Relaxed structures: LiZnP

In LiZnP, every P atom was replaced by N or As. Each began in the structure of LiZnP, and the atoms and the lattice relaxed within its symmetry.

LiZnAs (F-43m), held on the lattice of LiZnP, relaxed in PBEsol (VASP):
{"group": "F-43m", "cell": {"a": 5.674}, "sites": [["As", "4a", 0, 0, 0], ["Li", "4d", 0.25, 0.25, 0.75], ["Zn", "4c", 0.25, 0.25, 0.25]]}

LiZnAs (F-43m), held on the lattice of LiZnP, relaxed in LDA (ABINIT):
{"group": "F-43m", "cell": {"a": 5.597}, "sites": [["As", "4a", 0, 0, 0], ["Li", "4d", 0.25, 0.25, 0.75], ["Zn", "4c", 0.25, 0.25, 0.25]]}

LiZnAs (F-43m), held on the lattice of LiZnP, relaxed in r2SCAN+D3(BJ) (GPAW):
{"group": "F-43m", "cell": {"a": 5.662}, "sites": [["As", "4a", 0, 0, 0], ["Li", "4d", 0.25, 0.25, 0.75], ["Zn", "4c", 0.25, 0.25, 0.25]]}
